Computed properties of CdTiBi2 (R3m)

CdTiBi2 was built from CdTiSb2 (R3m; itself made from AlSb by substitution) by replacing Sb by Bi.

Method
PBEsol: plane-wave DFT (GPAW), gave the structure
HSE06: hybrid DFT (VASP), at the PBEsol geometry
PET-OMAD-S: machine-learned potential, relaxed for itself
LAK: meta-GGA DFT (VASP), at the PBEsol geometry

Computing times, on virtual CPUs of a shared server
Method | k-points | One run
PBEsol (GPAW) | 8×8×8 | 3 min on 2 CPUs
LAK (VASP) | 8×8×8 | not given
HSE06 (VASP) | 4×4×4 | not given
PET-OMAD-S | n/a | under 1 s on 1 CPU
One run is the wall time to compute the 4-atom cell from scratch, at fixed geometry with those k-points, plus any analysis of its bands, orbitals and charges, which differs between methods.

A machine-learned potential finds that this structure, once disturbed, distorts and gains at least 187 meV per atom. The HSE06 k-mesh misses a band edge, which was reached by a step of 0.08 eV along the PBEsol bands. Spin-orbit coupling is left out of the properties listed below, though the crystal holds Bi.

Structure
The crystal is trigonal (R3m). Its primitive cell in POSCAR format:
CdTiBi2
1.0
-4.3608 0 0
2.1804 -3.7765 0
2.1804 1.2588 6.7914
Ti Cd Bi
1 1 2
Direct
0.8552 0.9276 0.7828
0.0514 0.5257 0.5771
0.3323 0.6661 0.9984
0.2611 0.1305 0.3916

Stability
At 0 K, PET-OMAD-S finds a vibration that is very soft or unstable. In PBEsol it is unstable against its elements.

Properties
Property | Method and value
Band gap (eV) | PBEsol gives 0.02, HSE06 gives 0.33, LAK gives 0.19
Formation energy (eV/atom) | PBEsol gives 0.215, PET-OMAD-S gives 0.219
Volume per atom (Å³) | PBEsol gives 27.96, PET-OMAD-S gives 27.76
Bulk modulus (GPa) | PET-OMAD-S gives 44

PW91 in the program VASP disagrees on the volume per atom, giving 30.13 Å³.